Relaxed structures: MgTiAuAg

Films of MgTiAuAg with (110) faces were cut to different thicknesses. Each has the bulk's composition, and bare surfaces. The in-plane lattice was held at the bulk's, and all atoms relaxed.

MgTiAuAg (F-43m), relaxed in PBEsol:
{"group": "F-43m", "cell": {"a": 6.457}, "sites": [["Ag", "4c", 0.25, 0.25, 0.25], ["Au", "4d", 0.25, 0.25, 0.75], ["Mg", "4a", 0, 0, 0], ["Ti", "4b", 0, 0, 0.5]]}

MgTiAuAg (F-43m), relaxed in r2SCAN+rVV10:
{"group": "F-43m", "cell": {"a": 6.471}, "sites": [["Ag", "4c", 0.25, 0.25, 0.25], ["Au", "4d", 0.25, 0.25, 0.75], ["Mg", "4a", 0, 0, 0], ["Ti", "4b", 0, 0, 0.5]]}

The (110) surface of MgTiAuAg (F-43m), 4.6 Å film, relaxed in r2SCAN:
8
Lattice="6.4974 0 0 0 4.5943 0 0 0 15.2829" pbc="T T F"
Ag 5.046 0 6.302
Mg 3.17 2.297 6.293
Au 1.452 0 6.612
Ti 0.078 2.297 6.893
Ti 3.327 0 8.39
Au 4.701 2.297 8.671
Mg 6.418 0 8.989
Ag 1.797 2.297 8.981

The (110) surface of MgTiAuAg (F-43m), 4.6 Å film, relaxed in PBEsol:
8
Lattice="6.4569 0 0 0 4.5657 0 0 0 15.2829" pbc="T T F"
Mg 3.159 2.283 6.284
Ag 5.019 0 6.386
Au 1.44 0 6.637
Ti 0.067 2.283 6.855
Ti 3.296 0 8.428
Au 4.669 2.283 8.646
Ag 1.79 2.283 8.897
Mg 6.388 0 8.999

The (110) surface of MgTiAuAg (F-43m), 4.6 Å film, relaxed in r2SCAN+rVV10:
8
Lattice="6.471 0 0 0 4.5757 0 0 0 15.2829" pbc="T T F"
Ag 5.023 0 6.336
Mg 3.16 2.288 6.282
Au 1.451 0 6.627
Ti 0.073 2.288 6.867
Ti 3.308 0 8.415
Au 4.686 2.288 8.656
Ag 1.787 2.288 8.946
Mg 6.396 0 9.001

The (110) surface of MgTiAuAg (F-43m), 6.8 Å film, relaxed in r2SCAN:
12
Lattice="6.4974 0 0 0 4.5943 0 0 0 17.5657" pbc="T T F"
Mg 3.22 2.297 6.346
Ag 4.911 0 6.372
Au 1.534 0 6.713
Ti 6.496 2.297 6.7
Ti 3.331 0 8.783
Mg 6.419 0 8.783
Ag 1.809 2.297 8.783
Au 4.85 2.297 8.783
Au 1.534 0 10.853
Ti 6.496 2.297 10.865
Ag 4.911 0 11.193
Mg 3.22 2.297 11.219

The (110) surface of MgTiAuAg (F-43m), 6.8 Å film, relaxed in PBEsol:
12
Lattice="6.4569 0 0 0 4.5657 0 0 0 17.5657" pbc="T T F"
Ag 4.886 0 6.45
Mg 3.197 2.283 6.354
Au 1.527 0 6.705
Ti 0.016 2.283 6.684
Ti 3.288 0 8.783
Mg 6.39 0 8.783
Ag 1.77 2.283 8.783
Au 4.816 2.283 8.783
Au 1.527 0 10.861
Ti 0.016 2.283 10.882
Ag 4.886 0 11.116
Mg 3.197 2.283 11.211

The (110) surface of MgTiAuAg (F-43m), 6.8 Å film, relaxed in r2SCAN+rVV10:
12
Lattice="6.471 0 0 0 4.5757 0 0 0 17.5657" pbc="T T F"
Mg 3.203 2.288 6.339
Ag 4.889 0 6.406
Au 1.531 0 6.715
Ti 0.005 2.288 6.689
Ti 3.311 0 8.783
Mg 6.398 0 8.783
Ag 1.796 2.288 8.783
Au 4.832 2.288 8.783
Au 1.531 0 10.85
Ti 0.005 2.288 10.877
Ag 4.889 0 11.16
Mg 3.203 2.288 11.227

The (110) surface of MgTiAuAg (F-43m), 9.1 Å film, relaxed in r2SCAN:
16
Lattice="6.4974 0 0 0 4.5943 0 0 0 19.8486" pbc="T T F"
Mg 3.199 2.297 6.379
Ag 4.974 0 6.505
Ti 0.045 2.297 6.531
Au 1.503 0 6.666
Ti 3.27 0 8.714
Au 4.869 2.297 8.686
Ag 1.642 2.297 8.751
Mg 6.487 0 8.875
Mg 3.239 2.297 10.974
Ag 4.891 0 11.097
Ti 0.021 2.297 11.134
Au 1.621 0 11.163
Au 4.752 2.297 13.183
Ti 3.294 0 13.318
Ag 1.725 2.297 13.343
Mg 6.448 0 13.469

The (110) surface of MgTiAuAg (F-43m), 9.1 Å film, relaxed in PBEsol:
16
Lattice="6.4569 0 0 0 4.5657 0 0 0 19.8486" pbc="T T F"
Mg 3.186 2.283 6.381
Ti 0.041 2.283 6.545
Ag 4.945 0 6.553
Au 1.493 0 6.684
Ti 3.247 0 8.734
Ag 1.629 2.283 8.737
Au 4.839 2.283 8.683
Mg 6.449 0 8.896
Mg 3.22 2.283 10.952
Ag 4.857 0 11.112
Ti 0.018 2.283 11.115
Au 1.61 0 11.165
Au 4.721 2.283 13.165
Ti 3.27 0 13.303
Ag 1.716 2.283 13.296
Mg 6.414 0 13.468

The (110) surface of MgTiAuAg (F-43m), 9.1 Å film, relaxed in r2SCAN+rVV10:
16
Lattice="6.471 0 0 0 4.5757 0 0 0 19.8486" pbc="T T F"
Mg 3.19 2.288 6.37
Ag 4.949 0 6.529
Ti 0.042 2.288 6.531
Au 1.501 0 6.681
Ti 3.256 0 8.73
Ag 1.636 2.288 8.744
Au 4.849 2.288 8.686
Mg 6.461 0 8.883
Mg 3.226 2.288 10.965
Ag 4.872 0 11.105
Ti 0.02 2.288 11.119
Au 1.614 0 11.163
Au 4.736 2.288 13.167
Ti 3.278 0 13.317
Ag 1.714 2.288 13.319
Mg 6.425 0 13.478

The (110) surface of MgTiAuAg (F-43m), 11.4 Å film, relaxed in r2SCAN:
20
Lattice="6.4974 0 0 0 4.5943 0 0 0 22.1314" pbc="T T F"
Mg 3.197 2.297 6.389
Ag 4.977 0 6.477
Ti 0.04 2.297 6.576
Au 1.496 0 6.665
Ti 3.278 0 8.669
Au 4.875 2.297 8.719
Ag 1.672 2.297 8.802
Mg 6.48 0 8.868
Au 1.659 0 11.066
Ag 4.798 0 11.066
Mg 3.262 2.297 11.066
Ti 6.475 2.297 11.066
Mg 6.48 0 13.264
Ag 1.672 2.297 13.33
Au 4.875 2.297 13.412
Ti 3.278 0 13.463
Au 1.496 0 15.466
Ti 0.04 2.297 15.555
Ag 4.977 0 15.654
Mg 3.197 2.297 15.743

The (110) surface of MgTiAuAg (F-43m), 11.4 Å film, relaxed in PBEsol:
20
Lattice="6.4569 0 0 0 4.5657 0 0 0 22.1314" pbc="T T F"
Mg 3.182 2.283 6.402
Ag 4.95 0 6.532
Ti 0.04 2.283 6.6
Au 1.486 0 6.685
Ti 3.253 0 8.69
Au 4.838 2.283 8.732
Ag 1.657 2.283 8.805
Mg 6.441 0 8.888
Au 1.657 0 11.066
Ag 4.767 0 11.066
Mg 3.241 2.283 11.066
Ti 6.438 2.283 11.066
Mg 6.441 0 13.243
Ag 1.657 2.283 13.327
Ti 3.253 0 13.441
Au 4.838 2.283 13.4
Au 1.486 0 15.447
Ti 0.04 2.283 15.531
Ag 4.95 0 15.599
Mg 3.182 2.283 15.729

The (110) surface of MgTiAuAg (F-43m), 11.4 Å film, relaxed in r2SCAN+rVV10:
20
Lattice="6.471 0 0 0 4.5757 0 0 0 22.1314" pbc="T T F"
Mg 3.187 2.288 6.387
Ag 4.954 0 6.507
Ti 0.04 2.288 6.58
Au 1.495 0 6.682
Ti 3.263 0 8.686
Au 4.853 2.288 8.726
Ag 1.663 2.288 8.804
Mg 6.453 0 8.876
Au 1.652 0 11.066
Ag 4.781 0 11.066
Mg 3.248 2.288 11.066
Ti 6.45 2.288 11.066
Mg 6.453 0 13.256
Ag 1.663 2.288 13.327
Ti 3.263 0 13.445
Au 4.853 2.288 13.405
Au 1.495 0 15.45
Ag 4.954 0 15.625
Ti 0.04 2.288 15.552
Mg 3.187 2.288 15.745
